Relaxed structures: Ti3NbRu3Co

One point defect at a time was put into Ti3NbRu3Co: Ti vacancy (site 1 of 2); Co vacancy; Ru vacancy (next to 2 Co, 2 Nb, 4 Ru and 6 Ti). The perfect cell has 32 atoms. Its lattice was held, and the atoms relaxed.

A neutral Ti vacancy (site 1 of 2) in Ti3NbRu3Co (Amm2), 32-atom cell, spin-polarized, relaxed in r2SCAN:
31
Lattice="0 0 -8.6931 -6.1551 4.3498 4.3465 6.1551 4.3498 4.3465" pbc="T T T"
Ti 0 2.17 -6.521
Ru -1.529 2.158 -4.339
Ru 1.529 2.158 -4.339
Nb -3.071 4.353 -4.317
Nb 3.071 4.353 -4.317
Ti 0 2.182 -2.174
Co -1.527 4.318 -2.151
Co 1.527 4.318 -2.151
Ti 0 6.509 -2.179
Co -4.546 4.412 -2.142
Co 4.546 4.412 -2.142
Ru -1.526 2.177 -0.009
Ru 1.526 2.177 -0.009
Ti -3.073 4.352 -0.025
Ti 0 4.383 0.03
Ti 3.073 4.352 -0.025
Ru -1.553 6.498 -0.03
Ru 1.553 6.498 -0.03
Nb 0 8.604 0.118
Ru -1.554 4.328 2.144
Ru 1.554 4.328 2.144
Ru -4.633 4.366 2.163
Ru 4.633 4.366 2.163
Ti -2.991 6.537 2.172
Ti 2.991 6.537 2.172
Nb 0 4.41 4.302
Ti 0 8.637 4.262
Ru -1.557 6.552 4.364
Ru 1.557 6.552 4.364
Ti -3.07 6.526 6.515
Ti 3.07 6.526 6.515

A neutral Ti vacancy (site 1 of 2) in Ti3NbRu3Co (Amm2), 32-atom cell, spin-polarized, relaxed in PBEsol:
31
Lattice="0 0 -8.6077 -6.106 4.3165 4.3038 6.106 4.3165 4.3038" pbc="T T T"
Ti 0 2.153 -6.453
Ru -1.518 2.132 -4.298
Ru 1.518 2.132 -4.298
Nb -3.042 4.319 -4.265
Nb 3.042 4.319 -4.265
Ti 0 2.157 -2.151
Ti 0 6.465 -2.158
Co -1.491 4.274 -2.122
Co 1.491 4.274 -2.122
Co -4.49 4.39 -2.124
Co 4.49 4.39 -2.124
Ru -1.515 2.168 -0.009
Ru 1.515 2.168 -0.009
Ti -3.047 4.317 -0.032
Ti 0 4.343 0.02
Ti 3.047 4.317 -0.032
Ru -1.528 6.44 -0.012
Ru 1.528 6.44 -0.012
Nb 0 8.542 0.151
Ru -4.597 4.329 2.141
Ru -1.533 4.308 2.119
Ru 1.533 4.308 2.119
Ru 4.597 4.329 2.141
Ti -2.973 6.481 2.151
Ti 2.973 6.481 2.151
Ti 0 8.57 4.184
Nb 0 4.369 4.273
Ru -1.532 6.512 4.297
Ru 1.532 6.512 4.297
Ti -3.041 6.481 6.453
Ti 3.041 6.481 6.453

A neutral Co vacancy in Ti3NbRu3Co (Amm2), 32-atom cell, spin-polarized, relaxed in r2SCAN:
{"group": "Imm2", "cell": {"a": 8.7, "b": 12.31, "c": 8.693}, "sites": [["Co", "2a", 0, 0, 0.746], ["Co", "4d", 0, 0.2476, 0.7467], ["Nb", "4d", 0, 0.1258, 0.9966], ["Nb", "4d", 0, 0.3777, 0.9914], ["Ru", "2a", 0, 0, 0.2524], ["Ru", "2b", 0, 0.5, 0.2529], ["Ru", "4c", 0.2466, 0, 0.5018], ["Ru", "4c", 0.2498, 0.5, 0.4983], ["Ru", "4d", 0, 0.2505, 0.2519], ["Ru", "8e", 0.2473, 0.2501, 0.5005], ["Ti", "4d", 0, 0.1257, 0.5027], ["Ti", "4d", 0, 0.3781, 0.5092], ["Ti", "8e", 0.2447, 0.3771, 0.7508], ["Ti", "8e", 0.2495, 0.1256, 0.7505]]}

A neutral Co vacancy in Ti3NbRu3Co (Amm2), 32-atom cell, spin-polarized, relaxed in PBEsol:
{"group": "Imm2", "cell": {"a": 8.633, "b": 12.212, "c": 8.608}, "sites": [["Co", "2a", 0, 0, 0.253], ["Co", "4d", 0, 0.2461, 0.2547], ["Nb", "4d", 0, 0.1271, 0.0042], ["Nb", "4d", 0, 0.3791, 0.0098], ["Ru", "2a", 0, 0, 0.7481], ["Ru", "2b", 0, 0.5, 0.746], ["Ru", "4c", 0.2433, 0, 0.4971], ["Ru", "4c", 0.2499, 0.5, 0.5021], ["Ru", "4d", 0, 0.2507, 0.7474], ["Ru", "8e", 0.246, 0.2502, 0.4992], ["Ti", "4d", 0, 0.1258, 0.497], ["Ti", "4d", 0, 0.3783, 0.4897], ["Ti", "8e", 0.2448, 0.3772, 0.249], ["Ti", "8e", 0.2498, 0.3743, 0.7502]]}

A neutral Ru vacancy (next to 2 Co, 2 Nb, 4 Ru and 6 Ti) in Ti3NbRu3Co (Amm2), 32-atom cell, spin-polarized, relaxed in r2SCAN:
31
Lattice="0 0 -8.6931 -6.1551 4.3498 4.3465 6.1551 4.3498 4.3465" pbc="T T T"
Ti -0.011 2.163 -6.505
Ru 1.539 2.145 -4.353
Ru -1.533 2.161 -4.35
Nb -3.057 4.342 -4.32
Nb 6.134 4.342 -4.32
Ti -0.005 2.196 -2.2
Ti 3.083 2.196 -2.2
Co -4.616 4.376 -2.179
Ti -3.067 6.512 -2.158
Co -1.543 4.349 -2.136
Co 1.539 4.334 -2.107
Co 4.621 4.349 -2.136
Ru -1.535 2.189 -0.005
Ru 1.539 2.185 0.001
Ti -3.117 4.288 -0.026
Ti -0.008 4.354 -0.02
Ti 3.086 4.354 -0.02
Ru -1.545 6.511 -0.003
Ru 1.539 6.512 -0.001
Ru -1.546 4.348 2.146
Ru 1.539 4.344 2.145
Ru 4.623 4.348 2.146
Ru -4.616 4.355 2.161
Ti 0.03 6.532 2.211
Ti 3.048 6.532 2.211
Ru -1.543 6.539 4.341
Ti 0.039 8.637 4.32
Nb 0.062 4.42 4.383
Nb 3.016 4.42 4.383
Ti 0.037 6.503 6.471
Ti 3.04 6.503 6.471

A neutral Ru vacancy (next to 2 Co, 2 Nb, 4 Ru and 6 Ti) in Ti3NbRu3Co (Amm2), 32-atom cell, spin-polarized, relaxed in PBEsol:
31
Lattice="0 0 -8.6077 -6.106 4.3165 4.3038 6.106 4.3165 4.3038" pbc="T T T"
Ti -0.011 2.152 -6.44
Ru -1.519 2.132 -4.311
Ru 1.526 2.116 -4.317
Nb -3.02 4.309 -4.269
Nb 6.073 4.309 -4.269
Ti -0.006 2.184 -2.179
Ti 3.059 2.184 -2.179
Co -4.579 4.356 -2.17
Co -1.536 4.319 -2.103
Co 1.526 4.291 -2.051
Co 4.589 4.319 -2.103
Ti -3.042 6.469 -2.136
Ru -1.519 2.185 -0.009
Ru 1.526 2.173 -0.004
Ti -3.101 4.246 -0.032
Ti -0.009 4.322 -0.027
Ti 3.062 4.322 -0.027
Ru -1.534 6.448 -0.007
Ru 1.526 6.46 -0.002
Ru -4.579 4.326 2.143
Ru -1.534 4.316 2.119
Ru 1.526 4.304 2.104
Ru 4.587 4.316 2.119
Ti 0.035 6.477 2.197
Ti 3.018 6.477 2.197
Nb 0.074 4.388 4.344
Nb 2.979 4.388 4.344
Ru -1.534 6.502 4.295
Ti 0.048 8.563 4.271
Ti 0.041 6.451 6.406
Ti 3.012 6.451 6.406
